Magnetic moments of Na2FeP2O7 (P-421m)

The starting structure is that of K2CuP2O7 (P21212), with Cu replaced by Fe, and K replaced by Na.

Method
VASP relaxed the atoms and the lattice in PBE+U, with PBE PAW potentials (O, Na_pv, P, Fe_pv), a 520 eV cutoff, Gaussian smearing of 0.05 eV, U = 5.3 eV on Fe d and 3×3×5 k-points along the computed cell's own vectors. r2SCAN was run once at that geometry, with no U, from the same starting spins. The spins are collinear and spin–orbit coupling is left out, so no moment has an orbital part. An atom's moment is the part within a sphere round it, so the atoms' moments needn't add up to the cell's. In a test, such moments on V to Ni lay typically 0.2 to 0.4 μB from measured ordered moments. In a test, a search of spin orders like the one below ended with antiparallel spins for three in four known antiferromagnets, and with parallel ones for seven in eight ferromagnets.

Computing times, on virtual CPUs of a shared Intel Xeon server
Method | k-points | Work | Runs | Total CPU time
PBE+U (VASP) | 3×3×5 | 1 cell of 24 atoms, relaxed | 5 | 69 min
r2SCAN (VASP) | 3×3×5 | 1 cell of 24 atoms, fixed geometry | 1 | 40 min
A total includes any relaxation, mostly from another method's geometry, and further runs for band edges, spin states, other properties or references, whose cells and meshes can differ.

The PBE+U formation energy is against the pure elements, each relaxed by the same method but with no U on Fe. It includes the fitted corrections of Wang et al. (2021) that the Materials Project uses: −0.687 eV for each O and −2.256 eV for each Fe. In a test on known compounds, such values lay typically 0.05 eV per atom from measured enthalpies, and over 0.18 in one case of ten. It doesn't show whether the crystal is stable against other compounds.

Results
Property | Method and value
Net spin moment of the 24-atom cell | PBE+U gives 0.00 μB, r2SCAN gives 0.00 μB
Formation energy | PBE+U gives −2.517 eV/atom
Volume | PBE+U gives 13.68 Å³ per atom

In PBE+U the state given has antiparallel spins that cancel, and a gap at the computed k-points. Its spins started with sizes of 5 μB on Fe. The crystal was first relaxed from a start with parallel spins, and one other pattern of signs was then tried at that geometry. That lay 2 meV per atom of Fe below the first state, so it was relaxed in its turn and is the one given. The first had parallel spins, with a net moment of 8.00 μB for this cell. So small a difference leaves the true order open. The relaxation kept the symmetry of the atoms and their starting spins. Any distortions of under 0.02 Å were then averaged out. The crystal started in the space group P21212 and ended in P-421m. That change may belong to this one state at 0 K, and need not be seen in a sample.

Structure
The crystal is tetragonal (P-421m). Its 24-atom cell in JSON:
{"lattice_angstrom": [[8.0159, 0.0, 0.0], [0.0, 8.0159, 0.0], [0.0, 0.0, 5.1082]], "species": ["O", "O", "O", "O", "O", "O", "O", "O", "O", "O", "O", "O", "O", "O", "Na", "Na", "Na", "Na", "P", "P", "P", "P", "Fe", "Fe"], "fractional": [[0.0, 0.5, 0.6825], [0.5, 0.0, 0.3175], [0.7011, 0.4216, 0.7022], [0.2011, 0.0784, 0.2978], [0.2989, 0.5784, 0.7022], [0.7989, 0.9216, 0.2978], [0.4216, 0.2989, 0.2978], [0.9216, 0.2011, 0.7022], [0.5784, 0.7011, 0.2978], [0.0784, 0.7989, 0.7022], [0.1361, 0.6361, 0.2729], [0.6361, 0.8639, 0.7271], [0.8639, 0.3639, 0.2729], [0.3639, 0.1361, 0.7271], [0.8318, 0.6682, 0.0111], [0.3318, 0.8318, 0.9889], [0.1682, 0.3318, 0.0111], [0.6682, 0.1682, 0.9889], [0.1356, 0.6355, 0.5683], [0.6355, 0.8644, 0.4317], [0.8644, 0.3644, 0.5683], [0.3644, 0.1356, 0.4317], [0.5, 0.5, 0.5], [0.0, 0.0, 0.5]]}

Spin moments in μB, in the same order of atoms:
PBE+U: 0.00 0.00 0.02 −0.02 0.02 −0.02 0.02 −0.02 0.02 −0.02 0.00 0.00 0.00 0.00 0.00 0.00 0.00 0.00 0.00 0.00 0.00 0.00 3.73 −3.73
r2SCAN: 0.00 0.00 0.04 −0.04 0.04 −0.04 0.04 −0.04 0.04 −0.04 0.00 0.00 0.00 0.00 0.00 0.00 0.00 0.00 0.00 0.00 0.00 0.00 3.61 −3.61